Relaxed structures: NiTe2

In strained NiTe2, one Ni atom in 8 was replaced by Cr or Co. All runs used one cell of 24 atoms, in which the atoms and the lattice normal to the strained plane relaxed.

NiTe2 (C2/m), under -0.75% of biaxial strain in the (10-10) plane, relaxed in rev-vdW-DF2 (VASP):
{"group": "C2/m", "cell": {"a": 6.81, "b": 3.808, "c": 5.083, "beta": 90.91}, "sites": [["Ni", "2a", 0, 0, 0], ["Te", "4i", 0.1667, 0.5, 0.7442]]}

Cr substituting for Ni in NiTe2 (C2/m), under -0.75% of biaxial strain in the (10-10) plane, 1 in 8, spin-polarized, relaxed in rev-vdW-DF2 (VASP):
{"group": "C2/m", "cell": {"a": 10.165, "b": 15.231, "c": 8.477, "beta": 125.83}, "sites": [["Cr", "2a", 0, 0, 0], ["Ni", "2b", 0, 0.5, 0], ["Ni", "4g", 0, 0.249, 0], ["Ni", "8j", 0.2468, 0.3747, 0.4973], ["Te", "4i", 0.0393, 0, 0.3372], ["Te", "4i", 0.0393, 0.5, 0.333], ["Te", "8j", 0.0416, 0.2472, 0.3336], ["Te", "8j", 0.2102, 0.3748, 0.1658], ["Te", "8j", 0.2197, 0.1272, 0.1724]]}

Co substituting for Ni in NiTe2 (C2/m), under -0.75% of biaxial strain in the (10-10) plane, 1 in 8, relaxed in rev-vdW-DF2 (VASP):
{"group": "C2/m", "cell": {"a": 10.165, "b": 15.231, "c": 8.439, "beta": 126.33}, "sites": [["Co", "2a", 0, 0, 0], ["Ni", "2b", 0, 0.5, 0], ["Ni", "4g", 0, 0.2494, 0], ["Ni", "8j", 0.2491, 0.1251, 0.4983], ["Te", "4i", 0.0351, 0, 0.3248], ["Te", "4i", 0.0408, 0.5, 0.335], ["Te", "8j", 0.0392, 0.2491, 0.3324], ["Te", "8j", 0.209, 0.123, 0.164], ["Te", "8j", 0.2118, 0.375, 0.1676]]}
